Crystal record: CuScSi2O6 (C2/c)

This crystal was built from CuAlSi2O6 (C2/c; itself made from FeGeO3 by substitution) by replacing Al by Sc.

How was it computed?
We optimised the atoms and lattice with plane-wave PBEsol in VASP, keeping the symmetry. We then ran the hybrid HSE06 (VASP) on the result.

Computing times, on virtual CPUs of a shared server
Method | k-points | One run
PBEsol (VASP) | 3×3×4 | 5.2 min on 2 CPUs
HSE06 (VASP) | 2×2×3 | 8.2 min on 8 CPUs
One run is the wall time to compute the 20-atom cell from scratch, at fixed geometry with those k-points, plus any analysis of its bands, orbitals and charges, which differs between methods.

An atom moved by 1.1 Å as the cell relaxed, so its bonds may not be those that it was built with.

Where are the atoms?
The crystal is monoclinic (C2/c). Its primitive cell in extended XYZ format, in Å:
20
Lattice="3.641 5.7249 4.2928 3.641 -5.7249 4.2928 1.6345 0 -4.7265" pbc="T T T"
O 7.907 1.293 3.308
O 1.826 1.293 -1.812
O 1.009 -1.293 0.552
O 7.09 -1.293 5.671
O 5.607 2.112 2.219
O 4.127 2.112 -0.723
O 3.31 -2.112 1.64
O 4.79 -2.112 4.582
O 5.59 0.438 4.307
O 2.51 0.438 1.915
O 3.327 -0.438 -0.448
O 6.407 -0.438 1.944
Sc 4.05 -3.105 3.111
Sc 4.867 3.105 0.748
Si 6.344 0.879 2.925
Si 3.39 0.879 -1.429
Si 2.573 -0.879 0.935
Si 5.527 -0.879 5.288
Cu 4.05 4.631 3.111
Cu 4.867 -4.631 0.748

What is known of its stability?
At 0 K, the machine-learned potential MACE-MPA-0 finds no imaginary vibration in a supercell of 40 atoms.

What does the calculation predict?
Property | PBEsol | HSE06
Band gap (eV) | 2.74 | 4.39
Formation energy (eV/atom) | −2.601 | n/a
Volume per atom (Å³) | 13.87 | n/a
Harmonic-mean electron mass (m_e) | 0.773 | n/a

In PBEsol the gap is indirect; the valence edge is mainly Cu d. Local-orbital PBE in the program SIESTA has no result, as its relaxation didn't settle in 14 steps. The force field rigid-ion Morse has no result, as it relaxes the crystal to another structure.